Relaxed structures: Hf6CN5

Films of Hf6CN5 with (100) faces were cut to different thicknesses. Each has the bulk's composition, and bare surfaces. The in-plane lattice was held at the bulk's, and all atoms relaxed.

Hf6CN5 (C2/m), relaxed in PBEsol (Quantum ESPRESSO):
{"group": "C2/m", "cell": {"a": 13.935, "b": 3.194, "c": 6.383, "beta": 103.26}, "sites": [["C", "2b", 0, 0.5, 0], ["Hf", "4i", 0.0004, 0, 0.247], ["Hf", "4i", 0.1643, 0.5, 0.0818], ["Hf", "4i", 0.1647, 0.5, 0.5824], ["N", "2d", 0, 0.5, 0.5], ["N", "4i", 0.1677, 0, 0.8321], ["N", "4i", 0.1691, 0, 0.3359]]}

The (100) surface of Hf6CN5 (C2/m), 6.8 Å film, relaxed in PBEsol (Quantum ESPRESSO):
12
Lattice="3.1938 0 0 0 6.3834 0 0 0 17.5801" pbc="T T F"
N 1.597 3.206 6.454
N 1.597 6.374 6.454
Hf 0 1.599 6.637
Hf 0 4.79 6.671
Hf 1.597 0.024 8.79
C 0 1.599 8.79
Hf 1.597 3.173 8.79
N 0 4.79 8.79
Hf 0 1.599 10.943
Hf 0 4.79 10.909
N 1.597 3.206 11.126
N 1.597 6.374 11.126

The (100) surface of Hf6CN5 (C2/m), 13.5 Å film, relaxed in PBEsol (Quantum ESPRESSO):
24
Lattice="3.1938 0 0 0 6.3834 0 0 0 24.3527" pbc="T T F"
N 1.597 3.207 6.477
N 1.597 6.373 6.482
Hf 0 1.599 6.621
Hf 0 4.79 6.657
Hf 1.597 0.023 8.818
C 0 1.599 8.758
Hf 1.597 3.175 8.813
N 0 4.791 8.754
Hf 0 1.601 11.005
Hf 0 4.791 11.009
N 1.597 3.203 11.082
N 1.597 6.381 11.101
Hf 1.597 0.005 13.343
N 0 1.593 13.27
Hf 1.597 3.195 13.348
N 0 4.798 13.251
Hf 0 1.621 15.54
Hf 0 4.773 15.535
N 1.597 0.005 15.599
C 1.597 3.197 15.595
Hf 1.597 0.006 17.696
Hf 1.597 3.197 17.731
N 0 1.589 17.875
N 0 4.806 17.87

The (100) surface of Hf6CN5 (C2/m), 20.3 Å film, relaxed in PBEsol (Quantum ESPRESSO):
36
Lattice="3.1938 0 0 0 6.3834 0 0 0 31.1253" pbc="T T F"
N 1.597 3.207 6.467
N 1.597 6.372 6.472
Hf 0 1.599 6.617
Hf 0 4.79 6.652
N 0 4.79 8.75
Hf 1.597 0.024 8.813
C 0 1.599 8.753
Hf 1.597 3.174 8.807
Hf 0 1.602 10.998
Hf 0 4.79 11.001
N 1.597 3.203 11.076
N 1.597 6.381 11.093
Hf 1.597 0.004 13.33
N 0 1.589 13.282
Hf 1.597 3.195 13.335
N 0 4.801 13.261
N 1.597 0.005 15.563
Hf 0 1.622 15.567
C 1.597 3.197 15.563
Hf 0 4.772 15.558
Hf 1.597 0.007 17.795
Hf 1.597 3.199 17.79
N 0 4.805 17.843
N 0 1.593 17.864
N 1.597 0.013 20.032
N 1.597 3.191 20.05
Hf 0 1.604 20.124
Hf 0 4.792 20.127
Hf 1.597 3.22 22.318
Hf 1.597 6.371 22.312
N 0 1.604 22.376
C 0 4.795 22.372
Hf 0 1.605 24.473
Hf 0 4.796 24.508
N 1.597 0.022 24.653
N 1.597 3.187 24.659
